Relaxed structures: BaSbSe2F

In BaSbSe2F, every Se atom was replaced by S or Te. Each began in the structure of BaSbSe2F, and the atoms and the lattice relaxed within its symmetry.

BaSbSe2F (P21/c), relaxed in r2SCAN+D3(BJ):
{"group": "P2_1/c", "cell": {"a": 14.17, "b": 6.287, "c": 6.214, "beta": 92.91}, "sites": [["Ba", "4e", 0.1051, 0.0029, 0.2645], ["F", "4e", 0.0014, 0.748, 0.5], ["Sb", "4e", 0.3671, 0.0377, 0.7528], ["Se", "4e", 0.1917, 0.5044, 0.2743], ["Se", "4e", 0.3759, 0.0507, 0.3271]]}

BaSbSe2F (P21/c), relaxed in rVV10:
{"group": "P2_1/c", "cell": {"a": 14.455, "b": 6.243, "c": 6.249, "beta": 90.67}, "sites": [["Ba", "4e", 0.1047, 0.5013, 0.7546], ["F", "4e", 0.001, 0.2485, 0], ["Sb", "4e", 0.3685, 0.53, 0.2283], ["Se", "4e", 0.1922, 0.0009, 0.7567], ["Se", "4e", 0.3829, 0.5399, 0.7947]]}

BaSbSe2F (P21/c), relaxed in r2SCAN+D3(BJ)-ATM:
{"group": "P2_1/c", "cell": {"a": 14.217, "b": 6.296, "c": 6.221, "beta": 92.74}, "sites": [["Ba", "4e", 0.1047, 0.0028, 0.2637], ["F", "4e", 0.0014, 0.748, 0.5], ["Sb", "4e", 0.3662, 0.0376, 0.7512], ["Se", "4e", 0.1912, 0.504, 0.2729], ["Se", "4e", 0.3759, 0.0518, 0.3262]]}

BaSbS2F (P21/c), relaxed in rVV10:
{"group": "P2_1/c", "cell": {"a": 13.784, "b": 6.163, "c": 6.088, "beta": 92.95}, "sites": [["Ba", "4e", 0.1123, 0.0028, 0.2649], ["F", "4e", 0.0012, 0.7486, 0.5], ["S", "4e", 0.1965, 0.5054, 0.274], ["S", "4e", 0.3763, 0.0573, 0.3325], ["Sb", "4e", 0.3698, 0.0346, 0.7552]]}

BaSbS2F (P21/c), relaxed in r2SCAN+D3(BJ)-ATM:
{"group": "P2_1/c", "cell": {"a": 13.693, "b": 6.193, "c": 6.047, "beta": 94.05}, "sites": [["Ba", "4e", 0.1116, 0.0034, 0.2698], ["F", "4e", 0.0013, 0.7484, 0.5001], ["S", "4e", 0.1963, 0.5071, 0.2824], ["S", "4e", 0.3727, 0.0671, 0.3516], ["Sb", "4e", 0.3677, 0.039, 0.7678]]}

BaSbTe2F (P21/c), relaxed in rVV10:
{"group": "P2_1/c", "cell": {"a": 15.78, "b": 6.351, "c": 6.441, "beta": 91.89}, "sites": [["Ba", "4e", 0.0925, 0.5001, 0.2562], ["F", "4e", 0.0004, 0.7488, 0.5], ["Sb", "4e", 0.3691, 0.0167, 0.2972], ["Te", "4e", 0.1917, 0.0015, 0.2637], ["Te", "4e", 0.3979, 0.013, 0.7472]]}

BaSbTe2F (P21/c), relaxed in r2SCAN+D3(BJ)-ATM:
{"group": "P2_1/c", "cell": {"a": 15.61, "b": 6.388, "c": 6.428, "beta": 91.74}, "sites": [["Ba", "4e", 0.092, 0.5001, 0.2553], ["F", "4e", 0.0009, 0.7486, 0.5], ["Sb", "4e", 0.3653, 0.0258, 0.2948], ["Te", "4e", 0.1895, 0.0027, 0.262], ["Te", "4e", 0.3928, 0.0333, 0.7349]]}

BaSbTe2F (P21/c), held on the lattice of BaSbSe2F, relaxed in r2SCAN+D3(BJ):
{"group": "P2_1/c", "cell": {"a": 14.173, "b": 6.296, "c": 6.205, "beta": 92.89}, "sites": [["Ba", "4e", 0.0996, 0.5, 0.7646], ["F", "4e", 0, 0.2475, 0], ["Sb", "4e", 0.3929, 0.5001, 0.2354], ["Te", "4e", 0.2008, 0, 0.7786], ["Te", "4e", 0.3725, 0.5, 0.7729]]}

BaSbTe2F (P21/c), held on the lattice of BaSbSe2F, relaxed in rVV10:
{"group": "P2_1/c", "cell": {"a": 14.404, "b": 6.275, "c": 6.246, "beta": 91.02}, "sites": [["Ba", "4e", 0.0993, 0, 0.2571], ["F", "4e", 0, 0.7481, 0.5], ["Sb", "4e", 0.3958, 0.0001, 0.7273], ["Te", "4e", 0.2018, 0.5, 0.2645], ["Te", "4e", 0.3736, 0, 0.2498]]}

BaSbTe2F (P21/c), held on the lattice of BaSbSe2F, relaxed in r2SCAN+D3(BJ)-ATM:
{"group": "P2_1/c", "cell": {"a": 14.214, "b": 6.307, "c": 6.213, "beta": 92.77}, "sites": [["Ba", "4e", 0.0994, 0.5, 0.7642], ["F", "4e", 0, 0.2474, 0], ["Sb", "4e", 0.3922, 0.5004, 0.2349], ["Te", "4e", 0.2006, 0, 0.7777], ["Te", "4e", 0.373, 0.5, 0.7732]]}
